Computed properties of K2OsCl3Br3 (Fmm2)

The starting structure is that of K2OsCl6 (Fm-3m), with 1/2 of the Cl replaced by Br in one ordered arrangement.

The geometry is from PBEsol (GPAW, 550 eV cutoff) under symmetry constraints. Single-point runs followed with r2SCAN (VASP). Values from the machine-learned potential MACE-MPA-0 follow a separate relaxation.

Computing times, on virtual CPUs of a shared server
Method | k-points | One run
PBEsol (GPAW) | 5×5×5 | 4.2 min on 4 CPUs
r2SCAN (VASP) | 5×5×5 | not given
HSE06 (VASP) | 3×3×3 | not given
MACE-MPA-0 | n/a | under 1 s on 1 CPU
One run is the wall time to compute the 9-atom cell from scratch, at fixed geometry with those k-points, plus any analysis of its bands, orbitals and charges, which differs between methods.

The density of states is a broadened average over interpolated bands, and can be 20% or more from the value at the Fermi level itself. PBEsol often misses the gap of magnetic compounds like this one. The formation energy's elemental references include the Br2 molecule. Bulk K2OsCl3Br3 was computed with parallel spins. At its relaxed geometry under PBEsol, one antiparallel start ends about 15 meV per magnetic atom higher, and no other order was tried.

The crystal is orthorhombic, Fmm2 (No. 42), with a = 9.779 Å, b = 10.069 Å, c = 10.003 Å. Its sites are Cl 4a (0, 0, 0.2349), 8d (0.237, 0, 0.0017); K 8b (1/4, 1/4, 0.2510); Br 8c (0, 0.2460, 0.0012), 4a (0, 0, 0.7554); Os 4a (0, 0, 0.0020).

Formation energy (eV/atom): PBEsol gives −1.124, MACE-MPA-0 gives −1.174
Spin moment per atom (μB): PBEsol gives 0.22, r2SCAN gives 0.22
Volume per atom (Å³): PBEsol gives 27.36, MACE-MPA-0 gives 30.84
Density of states at E_F (states/eV per atom): PBEsol gives 0.53, r2SCAN gives 0.34

It has no band gap in PBEsol, and the states at the Fermi level are mainly Os d.

At 0 K, MACE-MPA-0 finds it unstable, with imaginary vibration at the zone centre (down to 28i cm⁻¹).